Crystal record: Al2P2Se5S (Cm)

This crystal was derived from AlAsSe3 (C2/m) by replacing As by P, then replacing 16.7% of the Se by S in an ordered pattern.

How was it computed?
We optimised the atoms and lattice with plane-wave r2SCAN+D3(BJ) in our DFT code, keeping the symmetry. For comparison we relaxed it with the hybrid HSE06+D3(BJ) (our DFT code) and rVV10 (our DFT code).

Computing times, on virtual CPUs of a shared Intel Xeon server
Method | k-points | One run
r2SCAN+D3(BJ) (our DFT code) | 8×8×8 | 4.3 min on 4 CPUs
rVV10 (our DFT code) | 8×8×8 | 5.6 min on 2 CPUs
MN15 (VASP) | 4×4×4 | not given
HSE06+D3(BJ) (our DFT code) | 5×5×5 | 3 min on 4 CPUs
One run is the wall time to compute the 10-atom cell from scratch, at fixed geometry with those k-points, plus any analysis of its bands, orbitals and charges, which differs between methods. Semilocal runs correct the energies, forces and stresses of HSE06+D3(BJ) (our DFT code) for a coarse k-mesh, and a single run's time leaves them out.

The formation energy's elemental references include orthorhombic P and the S8 molecule. HSE06+D3(BJ) (our DFT code): In tests on layered crystals, this functional made a layer's own lattice about 1% too small, and put the layers about 3% too close. The HSE06+D3(BJ) k-mesh is coarse, which can put its gap about 0.05 eV off.

Where are the atoms?
The crystal is monoclinic (Cm). Its primitive cell in POSCAR format:
Al2P2Se5S
1.0
0 -3.4181 0
-8.4808 1.709 -0.3933
-3.1061 1.709 -8.856
Al P S Se
2 2 1 5
Direct
0.836 0.0844 0.5877
0.1624 0.9152 0.4095
0.5499 0.3483 0.7515
0.4488 0.6509 0.2467
0.8709 0.6452 0.0965
0.1366 0.3576 0.9155
0.6999 0.7903 0.6095
0.2981 0.2095 0.3867
0.5704 0.9355 0.2053
0.4271 0.0631 0.7912

Al has 5 Se at 2.43 to 2.53 Å.

What does the calculation predict?
Property | r2SCAN+D3(BJ) | HSE06+D3(BJ) | rVV10
Band gap (eV) | 0.42 | 0.99 | 0.12
Formation energy (eV/atom) | −0.442 | −0.427 | −0.352
Volume per atom (Å³) | 25.25 | 23.73 | 25.80

In r2SCAN+D3(BJ) the gap is direct; the valence edge is mainly Se p. MN15 typically makes a semiconductor's gap 1.1 eV too wide. The hybrid MN15 in the program VASP disagrees on the band gap, giving 2.92 eV.

What is known of its stability?
At 0 K, r2SCAN+D3(BJ) finds no imaginary vibration at the zone centre. Its r2SCAN+D3(BJ) energy of mixing from AlPSe3 and AlPS3 in the C2/m structure is +34 meV/atom.